Relaxed structures: Ba2N2F

Films of Ba2N2F with (010) faces were cut to different thicknesses. Each has the bulk's composition, and bare surfaces. Indices refer to the conventional cell of the ordered crystal (C2/c). The in-plane lattice was held at the bulk's, and all atoms relaxed.

Ba2N2F (C2/c), relaxed in PBEsol:
{"group": "C2/c", "cell": {"a": 13.836, "b": 4.103, "c": 6.952, "beta": 104.23}, "sites": [["Ba", "8f", 0.1284, 0.2017, 0.642], ["F", "4e", 0, 0.2586, 0.25], ["N", "8f", 0.2221, 0.3581, 0.0251]]}

The (010) surface of Ba2N2F (C2/c), 4.1 Å film, relaxed in r2SCAN:
20
Lattice="7.0364 0.0039 0 -3.435 13.4751 0 0 0 15.9383" pbc="T T F"
N 2.341 3.99 6.573
N -2.257 9.487 6.573
Ba 0.705 1.852 6.908
Ba -0.622 11.625 6.908
Ba 4.781 5.016 7.031
Ba 2.339 8.465 7.031
N 2.906 3.22 7.447
F 0.042 6.739 7.41
N 4.213 10.261 7.447
F 5.277 0.003 7.514
F 1.759 0.001 8.424
N -0.612 3.218 8.491
F 3.56 6.74 8.528
N 0.695 10.259 8.491
Ba 1.263 5.014 8.907
Ba -1.179 8.463 8.907
Ba 4.223 1.854 9.03
Ba 2.896 11.627 9.03
N 5.859 3.992 9.365
N 1.261 9.489 9.365

The (010) surface of Ba2N2F (C2/c), 4.1 Å film, relaxed in PBEsol:
20
Lattice="6.9525 0.0002 0 -3.4012 13.4095 0 0 0 15.9383" pbc="T T F"
N 2.293 3.967 6.6
N -2.218 9.443 6.6
Ba 0.683 1.827 6.92
Ba -0.608 11.583 6.92
Ba 4.716 4.978 7.064
Ba 2.312 8.432 7.064
F 0.038 6.705 7.415
F 5.214 0 7.529
N 2.861 3.181 7.457
N 4.166 10.228 7.457
F 1.738 0 8.409
N -0.615 3.181 8.481
F 3.514 6.705 8.523
N 0.69 10.228 8.481
Ba 1.24 4.978 8.875
Ba -1.165 8.432 8.875
Ba 4.159 1.827 9.018
Ba 2.869 11.583 9.018
N 5.77 3.967 9.338
N 1.258 9.443 9.338

The (010) surface of Ba2N2F (C2/c), 6.2 Å film, relaxed in r2SCAN:
30
Lattice="7.0364 0.0039 0 -3.435 13.4751 0 0 0 17.9899" pbc="T T F"
N 2.311 4.176 6.59
N -2.228 9.301 6.59
Ba 0.629 1.952 6.713
Ba -0.546 11.525 6.713
F 5.277 0.003 7.128
N 2.897 3.3 7.258
Ba 4.876 5.091 7.336
Ba 2.243 8.39 7.336
N 4.223 10.181 7.258
F 0.042 6.739 7.452
N -0.568 3.035 8.478
N 0.651 10.442 8.478
F 1.759 0.001 8.727
Ba 4.114 1.699 8.857
Ba 3.005 11.782 8.857
Ba 1.205 5.042 9.133
Ba -1.121 8.435 9.133
F 3.56 6.74 9.263
N 5.887 3.706 9.512
N 1.233 9.775 9.512
F 5.277 0.003 10.538
Ba 0.442 1.65 10.654
N 2.422 3.441 10.732
N -2.339 10.036 10.732
Ba -0.359 11.827 10.654
F 0.042 6.739 10.862
Ba 4.69 4.79 11.277
Ba 2.43 8.691 11.277
N 3.007 2.565 11.4
N 4.112 10.916 11.4

The (010) surface of Ba2N2F (C2/c), 6.2 Å film, relaxed in PBEsol:
30
Lattice="6.9525 0.0002 0 -3.4012 13.4095 0 0 0 17.9899" pbc="T T F"
N 2.258 4.014 6.584
N -2.183 9.396 6.584
Ba 0.584 1.813 6.811
Ba -0.509 11.597 6.811
F 5.214 0 7.203
N 2.832 3.189 7.326
Ba 4.806 4.978 7.342
Ba 2.222 8.432 7.342
N 4.196 10.221 7.326
F 0.038 6.705 7.377
N -0.58 2.996 8.487
N 0.655 10.414 8.487
F 1.738 0 8.82
Ba 4.038 1.694 8.97
Ba 1.214 5.011 9.02
Ba -1.139 8.398 9.02
Ba 2.99 11.716 8.97
F 3.514 6.705 9.17
N 5.832 3.709 9.503
N 1.195 9.701 9.503
F 5.214 0 10.613
Ba 0.446 1.727 10.648
Ba -0.371 11.682 10.648
N 2.42 3.516 10.664
N -2.345 9.893 10.664
F 0.038 6.705 10.787
Ba 4.668 4.892 11.179
Ba 2.36 8.518 11.179
N 2.994 2.691 11.406
N 4.034 10.718 11.406

The (010) surface of Ba2N2F (C2/c), 8.2 Å film, relaxed in r2SCAN:
40
Lattice="7.0364 0.0039 0 -3.435 13.4751 0 0 0 20.0415" pbc="T T F"
N 2.406 3.733 6.405
N -2.323 9.744 6.405
Ba 0.561 1.622 6.9
Ba -0.478 11.855 6.9
Ba 4.885 4.888 7.144
Ba 2.235 8.593 7.144
N 2.929 3.004 7.249
F 0.042 6.739 7.168
N 4.19 10.477 7.249
F 5.277 0.003 7.431
N -0.553 3.029 8.438
N 0.636 10.448 8.438
F 3.56 6.74 8.656
Ba 1.25 5.02 8.833
Ba -1.166 8.457 8.833
F 1.759 0.001 8.887
Ba 4.134 1.803 9.202
Ba 2.986 11.678 9.202
N 5.923 3.814 9.391
N 1.197 9.667 9.391
N 2.404 3.812 10.65
N -2.321 9.665 10.65
Ba 0.615 1.801 10.839
Ba -0.532 11.676 10.839
F 5.277 0.003 11.155
Ba 4.768 5.022 11.209
Ba 2.352 8.459 11.209
F 0.042 6.739 11.386
N 2.966 3.031 11.604
N 4.154 10.45 11.604
F 1.759 0.001 12.61
N -0.589 3.002 12.792
N 0.672 10.475 12.792
Ba 1.366 4.886 12.898
F 3.56 6.74 12.874
Ba -1.283 8.591 12.898
Ba 4.08 1.624 13.141
Ba 3.04 11.857 13.141
N 5.924 3.735 13.636
N 1.195 9.746 13.636

The (010) surface of Ba2N2F (C2/c), 8.2 Å film, relaxed in PBEsol:
40
Lattice="6.9525 0.0002 0 -3.4012 13.4095 0 0 0 20.0415" pbc="T T F"
N 2.373 3.719 6.48
N -2.298 9.691 6.48
Ba 0.567 1.612 6.945
Ba -0.492 11.797 6.945
Ba 4.816 4.848 7.199
F 0.038 6.705 7.206
Ba 2.212 8.562 7.199
N 2.897 2.979 7.323
N 4.131 10.431 7.323
F 5.214 0 7.467
N -0.544 3.007 8.476
N 0.619 10.403 8.476
F 3.514 6.705 8.617
Ba 1.25 4.984 8.815
Ba -1.175 8.425 8.815
F 1.738 0 8.864
Ba 4.083 1.777 9.219
Ba 2.945 11.632 9.219
N 5.865 3.781 9.422
N 1.163 9.629 9.422
N 2.389 3.781 10.62
N -2.314 9.629 10.62
Ba 0.606 1.777 10.823
Ba -0.531 11.632 10.823
F 5.214 0 11.178
Ba 4.727 4.984 11.227
Ba 2.301 8.425 11.227
F 0.038 6.705 11.424
N 2.933 3.007 11.565
N 4.095 10.403 11.565
F 1.738 0 12.574
N -0.579 2.979 12.719
N 0.654 10.431 12.719
Ba 1.34 4.848 12.843
F 3.514 6.705 12.836
Ba -1.265 8.562 12.843
Ba 4.043 1.612 13.096
Ba 2.984 11.798 13.096
N 5.849 3.719 13.561
N 1.178 9.691 13.561
